Crystal record: TiGaRuIr (P3m1)

TiGaRuIr was derived from Sc2RuIr (Fm-3m) by replacing Sc by Ga, then making a 3 + 3 superlattice of Ga and Ti (111) planes.

The geometry is from r2SCAN (our DFT code, 500 eV cutoff) under symmetry constraints. Single-point runs followed with the hybrid HSE06 (our DFT code). Values from PBEsol (our DFT code) follow a separate relaxation.

Computing times, on virtual CPUs of a shared AMD EPYC server
Method | k-points | One run
r2SCAN (our DFT code) | 9×9×3 | 1.7 min on 1 CPU
r2SCAN (VASP) | 9×9×3 | not given
PBEsol (our DFT code) | 9×9×3 | 65 s on 1 CPU
HSE06 (our DFT code) | 9×9×3 | 3.4 min on 8 CPUs
One run is the wall time to compute the 12-atom cell from scratch, at fixed geometry with those k-points, plus any analysis of its bands, orbitals and charges, which differs between methods.

HSE06 tends to make a metal's bands too wide and its moments too large, so a GGA is often nearer to measurement. The density of states is a broadened average over interpolated bands, and can be 20% or more from the value at the Fermi level itself.

data_TiGaRuIr
_symmetry_space_group_name_H-M 'P3m1'
_symmetry_Int_Tables_number 156
_cell_length_a 4.306
_cell_length_b 4.306
_cell_length_c 10.542
_cell_angle_alpha 90
_cell_angle_beta 90
_cell_angle_gamma 120
loop_
_atom_site_label
_atom_site_fract_x
_atom_site_fract_y
_atom_site_fract_z
Ti1 0 0 0.2386
Ga1 0.3333 0.6667 0.9169
Ti2 0.6667 0.3333 0.5934
Ga2 0.6667 0.3333 0.0846
Ga3 0 0 0.7487
Ti3 0.3333 0.6667 0.4174
Ru1 0 0 0.9987
Ru2 0.3333 0.6667 0.664
Ru3 0.6667 0.3333 0.3366
Ir1 0.3333 0.6667 0.1687
Ir2 0.6667 0.3333 0.8357
Ir3 0 0 0.4968

At 0 K, PBEsol finds no imaginary vibration at the zone centre.

Formation energy (eV/atom): r2SCAN gives −0.773, PBEsol gives −0.696
Volume per atom (Å³): r2SCAN gives 14.10, PBEsol gives 13.92
Bulk modulus (GPa): PBEsol gives 242
Density of states within 0.4 eV of E_F (states/eV per atom): r2SCAN gives 0.35, HSE06 gives 0.29, PBEsol gives 0.33

It has no band gap in r2SCAN, and the states at the Fermi level are mainly Ti d and Ru d. It has none in HSE06 either.